Relaxed structures: Ta2Te3

Sheets with different numbers of layers were taken from layered Ta2Te3, stacked as in the bulk. Each sheet stands free in vacuum, and its atoms and in-plane lattice relaxed.

Ta2Te3 (C2/m), relaxed in rVV10:
{"group": "C2/m", "cell": {"a": 14.839, "b": 3.546, "c": 12.328, "beta": 122.87}, "sites": [["Ta", "4i", 0.0832, 0, 0.1454], ["Ta", "4i", 0.2257, 0.5, 0.3876], ["Te", "4i", 0.0676, 0, 0.3647], ["Te", "4i", 0.1035, 0.5, 0.9704], ["Te", "4i", 0.1904, 0.5, 0.715]]}

A sheet of Ta2Te3 (C2/m), 1 layer, relaxed in r2SCAN+D3(BJ):
10
Lattice="3.4656 0 0 -1.7328 10.2539 0 0 0 17.9489" pbc="T T F"
Te 1.733 7.145 6.537
Te 1.733 0.195 7.253
Te 0 3.602 7.258
Ta 0 6.254 8.554
Ta 1.733 8.742 8.811
Ta 0 1.511 9.138
Ta 1.733 4 9.395
Te 1.733 6.652 10.691
Te 0 10.059 10.696
Te 0 3.108 11.412

A sheet of Ta2Te3 (C2/m), 1 layer, relaxed in rVV10:
10
Lattice="3.4893 0 0 -1.7446 10.3525 0 0 0 17.9489" pbc="T T F"
Te 1.745 7.214 6.478
Te 1.745 0.199 7.218
Te 0 3.645 7.213
Ta 0 6.31 8.544
Ta 1.745 8.825 8.807
Ta 0 1.528 9.142
Ta 1.745 4.043 9.405
Te 1.745 6.708 10.736
Te 0 10.154 10.731
Te 0 3.138 11.471

A sheet of Ta2Te3 (C2/m), 2 layers, relaxed in r2SCAN+D3(BJ):
20
Lattice="3.5124 0 0 -1.7562 10.2543 0 0 0 25.35" pbc="T T F"
Te 1.756 7.257 6.601
Te 1.756 0.274 7.354
Te 0 3.666 7.396
Ta 0 6.335 8.567
Ta 1.756 8.826 8.899
Ta 0 1.569 9.238
Ta 1.756 4.082 9.515
Te 1.756 6.701 10.689
Te 0 10.132 10.776
Te 0 3.189 11.477
Te 0 7.585 13.873
Te 0 0.642 14.574
Te 1.756 4.072 14.661
Ta 1.756 6.692 15.835
Ta 0 9.204 16.112
Ta 1.756 1.948 16.451
Ta 0 4.438 16.783
Te 0 0.245 17.996
Te 0 7.108 17.955
Te 1.756 3.517 18.749

A sheet of Ta2Te3 (C2/m), 2 layers, relaxed in rVV10:
20
Lattice="3.5059 0 0 -1.753 10.3682 0 0 0 25.35" pbc="T T F"
Te 1.753 7.201 6.434
Te 1.753 0.15 7.188
Te 0 3.597 7.174
Ta 0 6.275 8.475
Ta 1.753 8.795 8.779
Ta 0 1.484 9.102
Ta 1.753 4.009 9.356
Te 1.753 6.656 10.663
Te 0 10.137 10.697
Te 0 3.111 11.406
Te 0 7.782 13.944
Te 0 0.757 14.653
Te 1.753 4.238 14.688
Ta 1.753 6.884 15.994
Ta 0 9.409 16.248
Ta 1.753 2.098 16.571
Ta 0 4.618 16.875
Te 0 0.375 18.162
Te 0 7.296 18.176
Te 1.753 3.693 18.916
